Relaxed structures: Ga5AlN3Sb3

One point defect at a time was put into Ga5AlN3Sb3: Al-on-Sb antisite (site 2 of 2); O interstitial. The perfect cell has 36 atoms. Its lattice was held, and the atoms relaxed.

Ga5AlN3Sb3 (Cm), relaxed in HSE06:
{"group": "Cm", "cell": {"a": 6.528, "b": 11.125, "c": 6.052, "beta": 90.2}, "sites": [["Al", "2a", 0.078, 0.5, 0.9368], ["Ga", "2a", 0.2763, 0, 0.5383], ["Ga", "4b", 0.1888, 0.1359, 0.0541], ["Ga", "4b", 0.3837, 0.2972, 0.4525], ["N", "2a", 0.2997, 0, 0.8804], ["N", "4b", 0.1849, 0.1545, 0.3809], ["Sb", "2a", 0.1598, 0.5, 0.3684], ["Sb", "4b", 0.3357, 0.3261, 0.8755]]}

Ga5AlN3Sb3 (Cm), relaxed in PBEsol:
{"group": "Cm", "cell": {"a": 6.527, "b": 11.107, "c": 6.03, "beta": 90.19}, "sites": [["Al", "2a", 0.077, 0.5, 0.935], ["Ga", "2a", 0.275, 0, 0.5391], ["Ga", "4b", 0.1889, 0.1356, 0.0553], ["Ga", "4b", 0.3848, 0.2965, 0.4506], ["N", "2a", 0.2976, 0, 0.8793], ["N", "4b", 0.1853, 0.1541, 0.3821], ["Sb", "2a", 0.1597, 0.5, 0.3699], ["Sb", "4b", 0.3363, 0.3257, 0.8754]]}

Ga5AlN3Sb3 (Cm), relaxed in r2SCAN:
{"group": "Cm", "cell": {"a": 6.543, "b": 11.133, "c": 6.064, "beta": 90.11}, "sites": [["Al", "2a", 0.0784, 0.5, 0.938], ["Ga", "2a", 0.2768, 0, 0.5374], ["Ga", "4b", 0.1886, 0.1361, 0.0534], ["Ga", "4b", 0.3829, 0.2978, 0.4532], ["N", "2a", 0.3006, 0, 0.8804], ["N", "4b", 0.1845, 0.1545, 0.3805], ["Sb", "2a", 0.1593, 0.5, 0.3686], ["Sb", "4b", 0.3364, 0.326, 0.8757]]}

A neutral Al-on-Sb antisite (site 2 of 2) in Ga5AlN3Sb3 (Cm), 36-atom cell, relaxed in HSE06:
36
Lattice="3.2745 -5.5625 6.0577 3.2745 5.5625 6.0577 -6.5181 0 6.0409" pbc="T T T"
Ga -1.669 0 3.2
Al -3.742 0 5.054
Sb 1.087 -1.918 5.243
Sb 1.087 1.918 5.243
N -1.925 0 5.309
Al 2.794 0 5.727
Ga 2.013 -4.032 6.378
Ga -1.216 -1.517 6.372
Ga -1.216 1.517 6.372
Ga 2.013 4.032 6.378
N 2.028 -3.825 8.348
Sb 2.228 0 8.313
N 2.028 3.825 8.348
N -1.214 -1.723 8.351
N -1.214 1.723 8.351
Al -4.448 0 8.555
Ga 4.096 -3.365 8.682
Ga 4.096 3.365 8.682
Ga 0.748 -2.242 8.785
Ga 0.748 2.242 8.785
Ga -2.498 -3.28 8.86
Ga -2.498 3.28 8.86
Ga -1.925 0 9.278
Ga 4.744 0 9.344
Sb 1.104 -1.937 11.356
N -1.911 0 11.444
N 4.589 0 11.412
Sb 1.104 1.937 11.356
Sb -2.149 -3.618 11.465
Sb -2.149 3.618 11.465
Al 2.775 0 11.722
Ga -1.158 -1.478 12.486
Ga -1.158 1.478 12.486
Sb 2.211 0 14.386
N -1.16 -1.7 14.457
N -1.16 1.7 14.457

A neutral Al-on-Sb antisite (site 2 of 2) in Ga5AlN3Sb3 (Cm), 36-atom cell, relaxed in PBEsol:
36
Lattice="3.2736 -5.5536 6.0358 3.2736 5.5536 6.0358 -6.517 0 6.0195" pbc="T T T"
Ga -1.674 0 3.193
Al -3.738 0 5.057
Sb 1.088 -1.906 5.198
Sb 1.088 1.906 5.198
N -1.912 0 5.288
Al 2.817 0 5.68
Ga 2.002 -4.023 6.349
Ga 2.002 4.023 6.349
Ga -1.21 -1.509 6.353
Ga -1.21 1.509 6.353
N 2.009 -3.818 8.317
N -1.223 -1.711 8.329
Sb 2.234 0 8.276
N -1.223 1.711 8.329
N 2.009 3.818 8.317
Ga 4.067 -3.346 8.612
Al -4.454 0 8.564
Ga 4.067 3.346 8.612
Ga 0.736 -2.239 8.739
Ga 0.736 2.239 8.739
Ga -2.505 -3.268 8.836
Ga -2.505 3.268 8.836
Ga -1.912 0 9.259
Ga 4.749 0 9.318
Sb 1.112 -1.94 11.31
Sb 1.112 1.94 11.31
N -1.88 0 11.381
N 4.597 0 11.362
Sb -2.143 -3.611 11.462
Sb -2.143 3.611 11.462
Al 2.776 0 11.672
Ga -1.137 -1.466 12.45
Ga -1.137 1.466 12.45
Sb 2.199 0 14.344
N -1.165 -1.696 14.419
N -1.165 1.696 14.419

A neutral Al-on-Sb antisite (site 2 of 2) in Ga5AlN3Sb3 (Cm), 36-atom cell, relaxed in r2SCAN:
36
Lattice="3.2774 -5.5667 6.0675 3.2774 5.5667 6.0675 -6.5375 0 6.0581" pbc="T T T"
Ga -1.686 0 3.199
Al -3.756 0 5.07
Sb 1.079 -1.922 5.247
Sb 1.079 1.922 5.247
N -1.937 0 5.325
Al 2.793 0 5.729
Ga 2.013 -4.033 6.383
Ga -1.223 -1.52 6.383
Ga -1.223 1.52 6.383
Ga 2.013 4.033 6.383
Sb 2.231 0 8.319
N 2.028 -3.829 8.359
N -1.22 -1.722 8.368
N -1.22 1.722 8.368
N 2.028 3.829 8.359
Al -4.457 0 8.594
Ga 4.108 -3.378 8.693
Ga 4.108 3.378 8.693
Ga 0.75 -2.235 8.807
Ga 0.75 2.235 8.807
Ga -2.507 -3.288 8.888
Ga -2.507 3.288 8.888
Ga -1.939 0 9.289
Ga 4.74 0 9.355
Sb 1.094 -1.939 11.38
N 4.582 0 11.433
Sb 1.094 1.939 11.38
Sb -2.165 -3.623 11.498
N -1.927 0 11.471
Sb -2.165 3.623 11.498
Al 2.768 0 11.762
Ga -1.168 -1.48 12.509
Ga -1.168 1.48 12.509
Sb 2.206 0 14.421
N -1.172 -1.701 14.487
N -1.172 1.701 14.487

A neutral O interstitial in Ga5AlN3Sb3 (Cm), 36-atom cell, relaxed in HSE06:
37
Lattice="3.2745 -5.5625 6.0577 3.2745 5.5625 6.0577 -6.5181 0 6.0409" pbc="T T T"
Ga -1.473 0 3.344
O -3.337 0 3.472
Sb 1.144 -1.947 5.316
Al -3.592 0 5.288
Sb 1.144 1.947 5.316
N -1.734 0 5.423
Al 2.798 0 5.686
Ga 2.106 -4.061 6.382
Ga 2.106 4.061 6.382
Ga -1.133 -1.521 6.454
Ga -1.133 1.521 6.454
Sb -4.207 0 8.134
Sb 2.247 0 8.303
N 2.142 -3.865 8.365
N -1.15 -1.738 8.409
N -1.15 1.738 8.409
N 2.142 3.865 8.365
Ga 4.098 -3.344 8.796
Ga -2.547 -3.245 8.828
Ga 0.821 -2.277 8.815
Ga 0.821 2.277 8.815
Ga -2.547 3.245 8.828
Ga 4.098 3.344 8.796
Ga -1.773 0 9.33
Ga 4.763 0 9.3
Sb -2.113 -3.668 11.353
Sb 1.129 -1.971 11.371
N -1.902 0 11.4
N 4.639 0 11.385
Sb 1.129 1.971 11.371
Sb -2.113 3.668 11.353
Al 2.815 0 11.581
Ga -1.198 -1.531 12.42
Ga -1.198 1.531 12.42
Sb 1.876 0 14.109
N -1.211 -1.743 14.398
N -1.211 1.743 14.398

A neutral O interstitial in Ga5AlN3Sb3 (Cm), 36-atom cell, relaxed in PBEsol:
37
Lattice="3.2736 -5.5536 6.0358 3.2736 5.5536 6.0358 -6.517 0 6.0195" pbc="T T T"
Ga -1.458 0 3.339
O -3.337 0 3.463
Sb 1.143 -1.949 5.291
Al -3.581 0 5.282
Sb 1.143 1.949 5.291
N -1.717 0 5.402
Al 2.805 0 5.666
Ga 2.095 -4.06 6.363
Ga -1.13 -1.516 6.446
Ga -1.13 1.516 6.446
Ga 2.095 4.06 6.363
Sb -4.199 0 8.109
N 2.138 -3.864 8.339
Sb 2.242 0 8.289
N 2.138 3.864 8.339
N -1.156 -1.731 8.395
N -1.156 1.731 8.395
Ga 4.085 -3.332 8.75
Ga -2.553 -3.236 8.788
Ga 0.816 -2.29 8.769
Ga 0.816 2.29 8.769
Ga -2.553 3.236 8.788
Ga 4.085 3.332 8.75
Ga -1.762 0 9.31
Ga 4.779 0 9.267
Sb -2.122 -3.666 11.326
Sb 1.125 -1.976 11.331
N 4.652 0 11.33
Sb 1.125 1.976 11.331
Sb -2.122 3.666 11.326
N -1.888 0 11.358
Al 2.818 0 11.483
Ga -1.195 -1.528 12.382
Ga -1.195 1.528 12.382
Sb 1.866 0 14.03
N -1.217 -1.736 14.353
N -1.217 1.736 14.353

A neutral O interstitial in Ga5AlN3Sb3 (Cm), 36-atom cell, relaxed in r2SCAN:
37
Lattice="3.2774 -5.5667 6.0675 3.2774 5.5667 6.0675 -6.5375 0 6.0581" pbc="T T T"
Ga -1.476 0 3.35
O -3.341 0 3.486
Sb 1.141 -1.949 5.327
Al -3.606 0 5.303
Sb 1.141 1.949 5.327
N -1.745 0 5.442
Al 2.798 0 5.715
Ga 2.106 -4.064 6.389
Ga 2.106 4.064 6.389
Ga -1.134 -1.525 6.466
Ga -1.134 1.525 6.466
Sb -4.221 0 8.149
Sb 2.243 0 8.329
N 2.142 -3.87 8.379
N -1.159 -1.74 8.426
N -1.159 1.74 8.426
N 2.142 3.87 8.379
Ga 4.108 -3.354 8.815
Ga -2.555 -3.259 8.849
Ga 0.815 -2.278 8.839
Ga 0.815 2.278 8.839
Ga -2.555 3.259 8.849
Ga 4.108 3.354 8.815
Ga -1.793 0 9.347
Ga 4.762 0 9.309
Sb -2.132 -3.671 11.377
Sb 1.118 -1.976 11.396
N -1.922 0 11.428
N 4.638 0 11.401
Sb 1.118 1.976 11.396
Sb -2.132 3.671 11.377
Al 2.811 0 11.594
Ga -1.209 -1.536 12.44
Ga -1.209 1.536 12.44
Sb 1.88 0 14.129
N -1.224 -1.744 14.424
N -1.224 1.744 14.424
